Sc3AlPb (Pm-3m)

Sc3AlPb was derived from Sc3BPb (Pm-3m) by replacing B by Al.

Method
Structure relaxed by PBEsol in the program VASP. Also run on that structure: r2SCAN+rVV10 (VASP). Relaxed separately: the machine-learned potential PET-OMAD-S and LDA (Quantum ESPRESSO).

Computing times, on virtual CPUs of a shared Intel Xeon server
Method | k-points | One run
PBEsol (VASP) | 8×8×8 | not given
LDA (Quantum ESPRESSO) | 8×8×8 | 1.7 min on 2 CPUs
r2SCAN+rVV10 (VASP) | 8×8×8 | not given
PET-OMAD-S | n/a | under 1 s on 1 CPU
One run is the wall time to compute the 5-atom cell from scratch, at fixed geometry with those k-points, plus any analysis of its bands, orbitals and charges, which differs between methods.

A machine-learned potential finds that this structure, once disturbed, distorts and gains at least 274 meV per atom. The density of states is a broadened average over interpolated bands, and can be 20% or more from the value at the Fermi level itself.

Structure
The crystal is cubic, Pm-3m (No. 221), with a = 5.057 Å. Its sites are Al 1b (1/2, 1/2, 1/2); Sc 3c (0, 1/2, 1/2); Pb 1a (0, 0, 0).

Properties
Formation energy (eV/atom): PBEsol gives 0.067, PET-OMAD-S gives 0.072, LDA gives 0.056
Volume per atom (Å³): PBEsol gives 25.86, PET-OMAD-S gives 25.88, LDA gives 24.79
Bulk modulus (GPa): PBEsol gives 50, PET-OMAD-S gives 51, LDA gives 54
Density of states at E_F (states/eV per atom): PBEsol gives 0.46, r2SCAN+rVV10 gives 0.36, LDA gives 0.44
Shear modulus (GPa): PBEsol gives 31, PET-OMAD-S gives 31, LDA gives 32
Debye temperature from elasticity (K): PBEsol gives 285, PET-OMAD-S gives 287, LDA gives 289
Highest phonon at Γ (cm⁻¹): PBEsol gives 443, PET-OMAD-S gives 448, LDA gives 456

It has no band gap in PBEsol, and the states at the Fermi level are mainly Sc d.

Stability
At 0 K, PBEsol finds no imaginary vibration at the zone centre, though PET-OMAD-S finds it unstable, with imaginary vibration in a supercell of 40 atoms (down to 78i cm⁻¹). In PBEsol it is unstable against its elements.